Relaxed structures: ZrMo2O8

A uniaxial stress strained ZrMo2O8 along [100]. Positive strain is tensile. The atoms and the rest of the lattice relaxed, so that the only stress is the imposed one.

ZrMo2O8 (C2/c), -2% uniaxial strain along [100], relaxed in r2SCAN:
{"group": "C2/c", "cell": {"a": 11.252, "b": 8.05, "c": 7.479, "beta": 121.8}, "sites": [["Mo", "8f", 0.2149, 0.2772, 0.2586], ["O", "8f", 0.0951, 0.1116, 0.0824], ["O", "8f", 0.1262, 0.456, 0.1664], ["O", "8f", 0.1456, 0.2039, 0.786], ["O", "8f", 0.155, 0.1611, 0.4399], ["Zr", "4e", 0, 0.02, 0.75]]}

ZrMo2O8 (C2/c), -2% uniaxial strain along [100], relaxed in PBEsol:
{"group": "C2/c", "cell": {"a": 11.243, "b": 8.002, "c": 7.443, "beta": 121.66}, "sites": [["Mo", "8f", 0.2155, 0.2769, 0.2587], ["O", "8f", 0.0939, 0.1117, 0.0816], ["O", "8f", 0.1279, 0.4581, 0.1659], ["O", "8f", 0.1447, 0.2044, 0.7863], ["O", "8f", 0.1552, 0.1611, 0.4403], ["Zr", "4e", 0, 0.0195, 0.75]]}

ZrMo2O8 (C2/c), -1% uniaxial strain along [100], relaxed in r2SCAN:
{"group": "C2/c", "cell": {"a": 11.367, "b": 7.983, "c": 7.479, "beta": 122.03}, "sites": [["Mo", "8f", 0.216, 0.2777, 0.2585], ["O", "8f", 0.0945, 0.1125, 0.0815], ["O", "8f", 0.1294, 0.4591, 0.1659], ["O", "8f", 0.146, 0.2038, 0.7866], ["O", "8f", 0.1542, 0.1629, 0.4391], ["Zr", "4e", 0, 0.0199, 0.75]]}

ZrMo2O8 (C2/c), -1% uniaxial strain along [100], relaxed in PBEsol:
{"group": "C2/c", "cell": {"a": 11.358, "b": 7.932, "c": 7.442, "beta": 121.86}, "sites": [["Mo", "8f", 0.2169, 0.2772, 0.2586], ["O", "8f", 0.0933, 0.1126, 0.0808], ["O", "8f", 0.1314, 0.4612, 0.1654], ["O", "8f", 0.1449, 0.2046, 0.7868], ["O", "8f", 0.1544, 0.163, 0.4396], ["Zr", "4e", 0, 0.0194, 0.75]]}

ZrMo2O8 (C2/c), +1% uniaxial strain along [100], relaxed in r2SCAN:
{"group": "C2/c", "cell": {"a": 11.596, "b": 7.861, "c": 7.483, "beta": 122.56}, "sites": [["Mo", "8f", 0.2183, 0.2785, 0.2584], ["O", "8f", 0.0934, 0.1143, 0.0796], ["O", "8f", 0.1352, 0.4644, 0.1651], ["O", "8f", 0.147, 0.2032, 0.7876], ["O", "8f", 0.153, 0.1663, 0.4377], ["Zr", "4e", 0, 0.0196, 0.75]]}

ZrMo2O8 (C2/c), +1% uniaxial strain along [100], relaxed in PBEsol:
{"group": "C2/c", "cell": {"a": 11.587, "b": 7.801, "c": 7.443, "beta": 122.31}, "sites": [["Mo", "8f", 0.2195, 0.2774, 0.2586], ["O", "8f", 0.0923, 0.1142, 0.0792], ["O", "8f", 0.1381, 0.4665, 0.1647], ["O", "8f", 0.1453, 0.2047, 0.7875], ["O", "8f", 0.1532, 0.1665, 0.4381], ["Zr", "4e", 0, 0.0191, 0.75]]}

ZrMo2O8 (C2/c), +2% uniaxial strain along [100], relaxed in r2SCAN:
{"group": "C2/c", "cell": {"a": 11.711, "b": 7.806, "c": 7.487, "beta": 122.84}, "sites": [["Mo", "8f", 0.2195, 0.2786, 0.2583], ["O", "8f", 0.093, 0.1151, 0.0786], ["O", "8f", 0.1379, 0.4667, 0.1647], ["O", "8f", 0.1474, 0.2028, 0.788], ["O", "8f", 0.1525, 0.1679, 0.437], ["Zr", "4e", 0, 0.0194, 0.75]]}

ZrMo2O8 (C2/c), +2% uniaxial strain along [100], relaxed in PBEsol:
{"group": "C2/c", "cell": {"a": 11.702, "b": 7.737, "c": 7.443, "beta": 122.53}, "sites": [["Mo", "8f", 0.2211, 0.2771, 0.2587], ["O", "8f", 0.0918, 0.115, 0.0785], ["O", "8f", 0.1417, 0.4689, 0.1644], ["O", "8f", 0.1454, 0.2049, 0.7878], ["O", "8f", 0.1527, 0.1682, 0.4375], ["Zr", "4e", 0, 0.0189, 0.75]]}

ZrMo2O8 (C2/c), +2% uniaxial strain along [100], other dimensions held, relaxed in r2SCAN:
{"group": "C2/c", "cell": {"a": 11.712, "b": 7.918, "c": 7.523, "beta": 122.79}, "sites": [["Mo", "8f", 0.218, 0.2785, 0.2586], ["O", "8f", 0.0936, 0.1154, 0.0783], ["O", "8f", 0.1348, 0.4628, 0.1675], ["O", "8f", 0.1483, 0.1997, 0.7861], ["O", "8f", 0.1535, 0.1656, 0.4369], ["Zr", "4e", 0, 0.0194, 0.75]]}

ZrMo2O8 (C2/c), +2% uniaxial strain along [100], other dimensions held, relaxed in PBEsol:
{"group": "C2/c", "cell": {"a": 11.703, "b": 7.863, "c": 7.484, "beta": 122.6}, "sites": [["Mo", "8f", 0.2191, 0.2774, 0.2589], ["O", "8f", 0.0926, 0.1152, 0.078], ["O", "8f", 0.1374, 0.4647, 0.1672], ["O", "8f", 0.1468, 0.2008, 0.786], ["O", "8f", 0.1537, 0.1659, 0.4373], ["Zr", "4e", 0, 0.0189, 0.75]]}
